Relaxed structures: HfN

The amount of Zr in HfN was varied, by putting it in place of one Hf atom in cells of 54, 32 and 16 atoms. In each cell the atoms and the lattice relaxed.

Zr substituting for Hf in HfN (Fm-3m), 3.7% Zr, relaxed in PBE:
{"group": "Fm-3m", "cell": {"a": 13.649}, "sites": [["Hf", "24e", 0, 0, 0.3338], ["Hf", "32f", 0.1666, 0.1666, 0.3334], ["Hf", "48h", 0, 0.1663, 0.1663], ["N", "4b", 0, 0, 0.5], ["N", "24e", 0, 0, 0.169], ["N", "32f", 0.1667, 0.1667, 0.1667], ["N", "48i", 0, 0.1669, 0.3331], ["Zr", "4a", 0, 0, 0]]}

Zr substituting for Hf in HfN (Fm-3m), 6.25% Zr, relaxed in PBE:
{"group": "Im-3m", "cell": {"a": 9.102}, "sites": [["Hf", "6b", 0, 0, 0.5], ["Hf", "24h", 0, 0.2492, 0.2492], ["N", "8c", 0.25, 0.25, 0.25], ["N", "12d", 0, 0.25, 0.5], ["N", "12e", 0, 0, 0.2536], ["Zr", "2a", 0, 0, 0]]}

Zr substituting for Hf in HfN (Fm-3m), 12.5% Zr, relaxed in PBE:
{"group": "Fm-3m", "cell": {"a": 9.107}, "sites": [["Hf", "4b", 0, 0, 0.5], ["Hf", "24d", 0, 0.25, 0.25], ["N", "8c", 0.25, 0.25, 0.25], ["N", "24e", 0, 0, 0.2527], ["Zr", "4a", 0, 0, 0]]}
